Computed properties of Pt4GeSn (P-6m2)

This crystal was built from Ni4GeSi (P-6m2; itself made from Ni2Si by substitution) by replacing Ni by Co, then replacing Co by Pt, then replacing Si by Sn.

Method
r2SCAN: meta-GGA DFT (VASP), gave the structure
PET-MAD-S 1.6: machine-learned potential, relaxed for itself

Computing times, on virtual CPUs of a shared server
Method | k-points | One run
r2SCAN (VASP) | 11×11×7 | 2.1 min on 2 CPUs
PET-MAD-S 1.6 | n/a | under 1 s on 1 CPU
One run is the wall time to compute the 6-atom cell from scratch, at fixed geometry with those k-points, plus any analysis of its bands, orbitals and charges, which differs between methods.

A machine-learned potential finds that this structure, once disturbed, distorts and gains at least 65 meV per atom. The density of states is a broadened average over interpolated bands, and can be 20% or more from the value at the Fermi level itself.

Structure
Hexagonal, P-6m2 (No. 187), with a = 4.470 Å, c = 5.657 Å
Sn 1d (1/3, 2/3, 1/2)
Pt 1c (1/3, 2/3, 0), 1f (2/3, 1/3, 1/2), 2g (0, 0, 0.247)
Ge 1e (2/3, 1/3, 0)

Properties
Property | Method and value
Formation energy (eV/atom) | r2SCAN gives −0.227, PET-MAD-S 1.6 gives −0.289
Volume per atom (Å³) | r2SCAN gives 16.31, PET-MAD-S 1.6 gives 16.19
Density of states at E_F (states/eV per atom) | r2SCAN gives 0.52

It has no band gap in r2SCAN, and the states at the Fermi level are mainly Pt d.

Stability
At 0 K, PET-MAD-S 1.6 finds it unstable against strain.